Computed properties of USn (Pm-3m)

This crystal was derived from UPb (P4/mmm) by replacing Pb by Sn, then relaxing it anew from the CsCl type structure.

Method
Our DFT code relaxed the cell in PBEsol, with our DFT code's soft PAW datasets, plane waves to 420 eV, Gaussian smearing of 0.1 eV. A copy was also relaxed with the hybrid HSE06 (our DFT code).

Computing times, on virtual CPUs of a shared AMD EPYC server
Method | k-points | One run
PBEsol (our DFT code) | 11×11×11 | 15 s on 1 CPU
r2SCAN (VASP) | 11×11×11 | not given
OFR2 (VASP) | 11×11×11 | not given
HSE06 (our DFT code) | 9×9×9 | 87 s on 12 CPUs
One run is the wall time to compute the 2-atom cell from scratch, at fixed geometry with those k-points, plus any analysis of its bands, orbitals and charges, which differs between methods.

A machine-learned potential finds that this structure, once disturbed, distorts and gains at least 109 meV per atom. In compounds of U, Np and Pu the orbital moment opposes the spin and is usually the larger, so a spin moment doesn't compare with a measured moment. Several 5f metals to which DFT gives moments, such as δ-Pu and UAl2, really have no magnetic order. Spin-orbit coupling is strong in a 5f shell, and a method leaves it out unless its name or settings say otherwise. Spin-orbit coupling splits 5f bands by about 1 eV, so the gaps, masses and densities of states of a method without it are rough. PBEsol: Without a Hubbard U, the 5f levels lie too near the Fermi level, and PBEsol's volumes for magnetic 5f compounds are typically 4 to 5% below the measured ones. HSE06: A partly filled 5f shell can settle in one of several states, which need not be the lowest, nor the same in every cell. HSE06 tends to make a metal's bands too wide and its moments too large, so a GGA is often nearer to measurement. The density of states is a broadened average over interpolated bands, and can be 20% or more from the value at the Fermi level itself. Bulk USn (CsCl type) was computed with parallel spins. At its relaxed geometry under PBEsol, the lower of two antiparallel starts ends about 25 meV per magnetic atom higher, and no other order was tried.

Structure
The crystal is cubic (Pm-3m). Its primitive cell in fractional coordinates:
a, b, c = 3.68, 3.68, 3.68 Å; α, β, γ = 90°, 90°, 90°
U 0 0 0
Sn 0.5 0.5 0.5

Properties
Property | Method and value
Formation energy (eV/atom) | PBEsol gives 0.270, HSE06 gives −0.327
Spin moment per atom (μB) | PBEsol gives 1.59, HSE06 gives 1.78
Volume per atom (Å³) | PBEsol gives 24.92, HSE06 gives 26.58
Density of states at E_F (states/eV per atom) | PBEsol gives 2.69, HSE06 gives 0.83

It has no band gap in PBEsol, and the states at the Fermi level are mainly U f. It has none in HSE06 either. All-electron LDA in the program FLEUR disagrees on the density of states at E_F, giving 3.57 states/eV per atom.

Stability
At 0 K, PBEsol finds no imaginary vibration at the zone centre, though the machine-learned potential MACE-MPA-0 finds it unstable against strain. In PBEsol another structure, of space group R-3m, lies 173 meV/atom lower.